Monoclinic CoFe3PdNi from first principles

This crystal was modelled from MnFe3PdNi (Pm; itself made from FePd by substitution) by replacing Mn by Co.

We optimised the atoms and lattice with plane-wave PBEsol in our DFT code, keeping the symmetry. We then ran the hybrid HSE06 (our DFT code) and r2SCAN (VASP) on the result. For comparison we relaxed it with the machine-learned potential PET-OMat-S.

Computing times, on virtual CPUs of a shared AMD EPYC server
Method | k-points | One run
PBEsol (our DFT code) | 8×14×6 | 2.1 min on 2 CPUs
r2SCAN (VASP) | 8×14×6 | not given
HSE06 (our DFT code) | 8×13×6 | 2.6 min on 12 CPUs
HSE12 (our DFT code) | 8×13×6 | 3.6 min on 12 CPUs
PET-OMat-S | n/a | under 1 s on 1 CPU
PBEsol+DMFT (w2dynamics) | 16×10×6 | not given
One run is the wall time to compute the 6-atom cell from scratch, at fixed geometry with those k-points, plus any analysis of its bands, orbitals and charges, which differs between methods. DMFT's k-points and times are for primitive cells, which can have fewer atoms, and one run covers its bands and all the iterations of its loop.

HSE06 tends to make a metal's bands too wide and its moments too large, so a GGA is often nearer to measurement. The density of states is a broadened average over interpolated bands, and can be 20% or more from the value at the Fermi level itself. Bulk CoFe3PdNi (CoFe3PdNi) was computed with parallel spins. At its relaxed geometry under PBEsol, the lower of two antiparallel starts ends about 35 meV per magnetic atom higher, and no other order was tried.

The crystal is monoclinic, Pm (No. 6), with a = 4.398 Å, b = 2.565 Å, c = 6.200 Å, β = 91.2°. Its sites are Co 1b (0.505, 1/2, 0.999); Fe 1a (0.995, 0, 0.987), 1a (0.669, 0, 0.327), 1a (0.337, 0, 0.684); Ni 1b (0.824, 1/2, 0.665); Pd 1b (0.169, 1/2, 0.337).

Property | Method and value
Formation energy (eV/atom) | PBEsol gives 0.028, PET-OMat-S gives 0.006
Spin moment per atom (μB) | PBEsol gives 1.74, HSE06 gives 2.00, r2SCAN gives 1.89
Volume per atom (Å³) | PBEsol gives 11.65, PET-OMat-S gives 12.17
Bulk modulus (GPa) | PET-OMat-S gives 142
Density of states within 0.4 eV of E_F (states/eV per atom) | PBEsol gives 0.95, HSE06 gives 0.41, r2SCAN gives 0.73

It has no band gap in PBEsol, and the states at the Fermi level are mainly Fe d and Co d. It has none in HSE06 or HSE12 either. Dynamical mean-field theory (PBEsol+DMFT in w2dynamics; U = 7.3 eV and J = 0.88 eV on Co d; U = 6.6 eV and J = 0.82 eV on Fe d; U = 8.5 eV and J = 0.93 eV on Ni d; U = 5.1 eV and J = 0.7 eV on Pd d) describes the paramagnet at 600 K. Such results depend on U and J. The paramagnet is a bad metal, in which d electrons of Fe scatter too strongly to form quasiparticles, so it has no mass enhancement. It has unscreened d moments of up to 2.3 μB.

At 0 K, PET-OMat-S finds no imaginary vibration in a supercell of 48 atoms. In PBEsol it is unstable against its elements.